Relaxed structures: V5Re6Si

In V5Re6Si, a fraction x of the V atoms was replaced by Ta. Every composition used one cell of 12 atoms with 5 of these sites, and the atoms and the lattice relaxed.

V5Re6Si (Cmmm), relaxed in N12 (VASP):
{"group": "Cmmm", "cell": {"a": 4.239, "b": 12.708, "c": 5.99}, "sites": [["Re", "4l", 0, 0.5, 0.2481], ["Re", "8n", 0, 0.1678, 0.249], ["Si", "2d", 0, 0, 0.5], ["V", "2a", 0, 0, 0], ["V", "4i", 0, 0.3332, 0], ["V", "4j", 0, 0.3346, 0.5]]}

Ta2V3Re6Si (Amm2), relaxed in PBEsol (VASP):
{"group": "Amm2", "cell": {"a": 6.137, "b": 4.32, "c": 12.994}, "sites": [["Re", "4c", 0.2451, 0, 0.8349], ["Re", "4c", 0.2482, 0, 0.5002], ["Re", "4c", 0.2542, 0, 0.1643], ["Si", "2b", 0.5, 0, 0.9998], ["Ta", "2a", 0, 0, 0.6665], ["Ta", "2b", 0.5, 0, 0.3352], ["V", "2a", 0, 0, 0.3351], ["V", "2a", 0, 0, 0.9999], ["V", "2b", 0.5, 0, 0.6648]]}

Ta2V3Re6Si (Amm2), relaxed in N12 (VASP):
{"group": "Amm2", "cell": {"a": 6.135, "b": 4.313, "c": 12.988}, "sites": [["Re", "4c", 0.2438, 0, 0.8349], ["Re", "4c", 0.2473, 0, 0.5001], ["Re", "4c", 0.2543, 0, 0.1643], ["Si", "2b", 0.5, 0, 0.0006], ["Ta", "2a", 0, 0, 0.6666], ["Ta", "2b", 0.5, 0, 0.3349], ["V", "2a", 0, 0, 0.3355], ["V", "2a", 0, 0, 0.9996], ["V", "2b", 0.5, 0, 0.6643]]}

Ta3V2Re6Si (Cmmm), relaxed in PBEsol (VASP):
{"group": "Cmmm", "cell": {"a": 4.372, "b": 13.127, "c": 6.175}, "sites": [["Re", "4l", 0, 0.5, 0.2481], ["Re", "8n", 0, 0.1683, 0.2439], ["Si", "2d", 0, 0, 0.5], ["Ta", "2a", 0, 0, 0], ["Ta", "4j", 0, 0.3354, 0.5], ["V", "4i", 0, 0.3323, 0]]}

Ta3V2Re6Si (Cmmm), relaxed in N12 (VASP):
{"group": "Cmmm", "cell": {"a": 4.364, "b": 13.12, "c": 6.173}, "sites": [["Re", "4l", 0, 0.5, 0.2478], ["Re", "8n", 0, 0.1687, 0.243], ["Si", "2d", 0, 0, 0.5], ["Ta", "2a", 0, 0, 0], ["Ta", "4j", 0, 0.3356, 0.5], ["V", "4i", 0, 0.3315, 0]]}

Ta4VRe6Si (Amm2), relaxed in PBEsol (VASP):
{"group": "Amm2", "cell": {"a": 6.233, "b": 4.414, "c": 13.23}, "sites": [["Re", "4c", 0.2478, 0, 0.1658], ["Re", "4c", 0.2499, 0, 0.8323], ["Re", "4c", 0.2503, 0, 0.502], ["Si", "2b", 0.5, 0, 0.0003], ["Ta", "2a", 0, 0, 0.0009], ["Ta", "2a", 0, 0, 0.3326], ["Ta", "2b", 0.5, 0, 0.3352], ["Ta", "2b", 0.5, 0, 0.6645], ["V", "2a", 0, 0, 0.6664]]}

Ta4VRe6Si (Amm2), relaxed in N12 (VASP):
{"group": "Amm2", "cell": {"a": 6.227, "b": 4.408, "c": 13.219}, "sites": [["Re", "4c", 0.247, 0, 0.1659], ["Re", "4c", 0.2495, 0, 0.8319], ["Re", "4c", 0.2499, 0, 0.5022], ["Si", "2b", 0.5, 0, 0.0003], ["Ta", "2a", 0, 0, 0.0008], ["Ta", "2a", 0, 0, 0.3325], ["Ta", "2b", 0.5, 0, 0.3351], ["Ta", "2b", 0.5, 0, 0.6645], ["V", "2a", 0, 0, 0.6666]]}

Ta5Re6Si (Cmmm), relaxed in PBEsol (VASP):
{"group": "Cmmm", "cell": {"a": 4.45, "b": 13.339, "c": 6.281}, "sites": [["Re", "4l", 0, 0.5, 0.253], ["Re", "8n", 0, 0.1658, 0.2525], ["Si", "2d", 0, 0, 0.5], ["Ta", "2a", 0, 0, 0], ["Ta", "4i", 0, 0.3337, 0], ["Ta", "4j", 0, 0.3354, 0.5]]}

Ta5Re6Si (Cmmm), relaxed in N12 (VASP):
{"group": "Cmmm", "cell": {"a": 4.444, "b": 13.325, "c": 6.273}, "sites": [["Re", "4l", 0, 0.5, 0.2528], ["Re", "8n", 0, 0.1659, 0.2521], ["Si", "2d", 0, 0, 0.5], ["Ta", "2a", 0, 0, 0], ["Ta", "4i", 0, 0.3336, 0], ["Ta", "4j", 0, 0.3353, 0.5]]}
